Crystal record: MnVFeSi (I-4m2)

MnVFeSi was derived from Mn3Si (Fm-3m) by replacing 33.3% of the Mn by V in an ordered pattern, then making a 3 + 3 superlattice of Mn and Fe (001) planes.

Structure relaxed by PBEsol in the program VASP. Also run on that structure: rMS-RPBEl (VASP). Relaxed separately: the machine-learned potential SevenNet-0.

Computing times, on virtual CPUs of a shared Intel Xeon server
Method | k-points | One run
PBEsol (VASP) | 8×8×8 | not given
rMS-RPBEl (VASP) | 8×8×8 | not given
SevenNet-0 | n/a | under 1 s on 1 CPU
PBEsol+DMFT (w2dynamics) | 10×10×10 | 24 min on 16 CPUs
One run is the wall time to compute the 12-atom cell from scratch, at fixed geometry with those k-points, plus any analysis of its bands, orbitals and charges, which differs between methods. DMFT's k-points and times are for primitive cells, which can have fewer atoms, and one run covers its bands and all the iterations of its loop.

The formation energy's elemental references include antiferromagnetic fcc Mn. rMS-RPBEl is a regularised meta-GGA “made simple”, meant for molecules on metals. The density of states is a broadened average over interpolated bands, and can be 20% or more from the value at the Fermi level itself. The spins were started parallel, and another order may lie lower.

The crystal is tetragonal, I-4m2 (No. 119), with a = 4.033 Å, c = 16.805 Å. Its sites are Si 4e (0, 0, 0.3330), 2a (0, 0, 0); Fe 4e (0, 0, 0.1675), 2d (1/2, 0, 1/4); Mn 2b (0, 0, 1/2), 4f (0, 1/2, 0.0834); V 2c (0, 1/2, 1/4), 4f (1/2, 0, 0.0847).

Property | Method and value
Formation energy (eV/atom) | SevenNet-0 gives −0.382
Spin moment per atom (μB) | rMS-RPBEl gives 1.07
Volume per atom (Å³) | SevenNet-0 gives 11.30
Bulk modulus (GPa) | SevenNet-0 gives 184
Density of states within 0.4 eV of E_F (states/eV per atom) | rMS-RPBEl gives 0.77

Dynamical mean-field theory (PBEsol+DMFT in w2dynamics; U = 6.6 eV and J = 0.82 eV on Fe d; U = 6 eV and J = 0.76 eV on Mn d; U = 4.9 eV and J = 0.64 eV on V d) describes the paramagnet at 600 K. Such results depend on U and J. The paramagnet is a metal whose carriers scatter off the localised d electrons of Fe, so no mass enhancement is given. It has unscreened d moments of up to 1.9 μB.

At 0 K, SevenNet-0 finds it unstable, with imaginary vibration in a supercell of 48 atoms (down to 61i cm⁻¹).